Trigonal NaBiZr2O6 from first principles

This crystal was derived from NaBiTi2O6 (R3) by replacing Ti by Zr.

Structure relaxed by r2SCAN in our DFT code. Also run on that structure: the hybrid HSE06 (VASP). Relaxed separately: PBEsol (our DFT code).

Computing times, on virtual CPUs of a shared Intel Xeon (Granite Rapids) server
Method | k-points | One run
r2SCAN (our DFT code) | 6×6×6 | 1.8 min on 1 CPU
r2SCAN (VASP) | 6×6×6 | not given
PBEsol (our DFT code) | 6×6×6 | 62 s on 1 CPU
r2SCAN+rVV10 (VASP) | 6×6×6 | not given
HSE06 (VASP) | 3×3×3 | not given
One run is the wall time to compute the 10-atom cell from scratch, at fixed geometry with those k-points, plus any analysis of its bands, orbitals and charges, which differs between methods.

Spin-orbit coupling is left out of the properties listed below, though the crystal holds Bi.

{"space_group": "R3 (No. 146, hexagonal axes)", "abc_angstrom": [5.731, 5.731, 14.408], "angles": [90, 90, 120], "sites": [["O", "9b", 0.0087, 0.5901, 0.251], ["O", "9b", 0.0736, 0.3086, 0.0922], ["Na", "3a", 0, 0, 0.7194], ["Zr", "3a", 0, 0, 0.9864], ["Zr", "3a", 0, 0, 0.4919], ["Bi", "3a", 0, 0, 0.2069]]}

Na has 6 O at 2.47 to 2.57 Å; Zr has 6 O at 2.03 to 2.21 Å; Bi has 6 O at 2.30 to 2.46 Å.

Band gap (eV): r2SCAN gives 3.71, HSE06 gives 4.44, PBEsol gives 3.20
Formation energy (eV/atom): r2SCAN gives −2.818, PBEsol gives −2.654
Volume per atom (Å³): r2SCAN gives 13.66, PBEsol gives 13.50
Bulk modulus (GPa): PBEsol gives 115
Harmonic-mean electron mass (m_e): r2SCAN gives 0.662, PBEsol gives 0.663
Harmonic-mean hole mass (m_e): r2SCAN gives 3.54, PBEsol gives 2.88

In r2SCAN the gap is nearly direct; the valence edge is mainly O p; the conduction edge is mainly Bi p and Zr d.

A sample of this composition has been made, with a cell that fits P21/m (HAL record hal-01895309 (authors and year not shown)).

At 0 K, PBEsol finds no imaginary vibration at the zone centre.